Relaxed structures: AlCu

The outermost plane of Al on both faces of a (010) film of AlCu was replaced by Ti, In or Sn. The film has 8 atoms in its cell. They relaxed, at the in-plane lattice that an earlier step gave it.

A (010) film of AlCu, about 8 Å thick (on the ordered crystal's own axes), relaxed in PBEsol:
8
Lattice="4.8726 0.0508 0 -0.7726 2.7326 0 0 0 18.9717" pbc="T T F"
Cu 0.553 0.192 6.442
Al 2.979 1.019 6.497
Al 1.003 1.778 8.376
Cu 3.368 2.557 8.553
Cu 0.732 0.227 10.418
Al 3.098 1.006 10.596
Al 1.121 1.764 12.475
Cu 3.547 2.592 12.53

A (010) film of AlCu, about 8 Å thick (on the ordered crystal's own axes), with Ti for the outermost Al, relaxed in PBEsol:
8
Lattice="4.8726 0.0508 0 -0.7726 2.7326 0 0 0 19.0743" pbc="T T F"
Cu 0.49 0.09 6.441
Ti 2.921 0.922 6.552
Al 0.939 1.752 8.376
Cu 3.344 2.539 8.602
Cu 0.756 0.245 10.472
Al 3.161 1.032 10.699
Ti 1.179 1.861 12.522
Cu 3.61 2.693 12.634

A (010) film of AlCu, about 8 Å thick (on the ordered crystal's own axes), with In for the outermost Al, relaxed in PBEsol:
8
Lattice="4.8726 0.0508 0 -0.7726 2.7326 0 0 0 19.0743" pbc="T T F"
In 3.004 1.092 6.072
Cu 0.654 0.229 6.549
Al 1.045 1.785 8.534
Cu 3.412 2.573 8.548
Cu 0.688 0.21 10.526
Al 3.055 0.998 10.54
Cu 3.446 2.555 12.525
In 1.096 1.692 13.002

A (010) film of AlCu, about 8 Å thick (on the ordered crystal's own axes), with Sn for the outermost Al, relaxed in PBEsol:
8
Lattice="4.8726 0.0508 0 -0.7726 2.7326 0 0 0 19.0743" pbc="T T F"
Sn 3.062 1.132 6.126
Cu 0.719 0.263 6.587
Cu 3.421 2.57 8.53
Al 1.056 1.788 8.58
Cu 0.679 0.214 10.544
Al 3.044 0.995 10.494
Cu 3.381 2.521 12.487
Sn 1.038 1.651 12.948
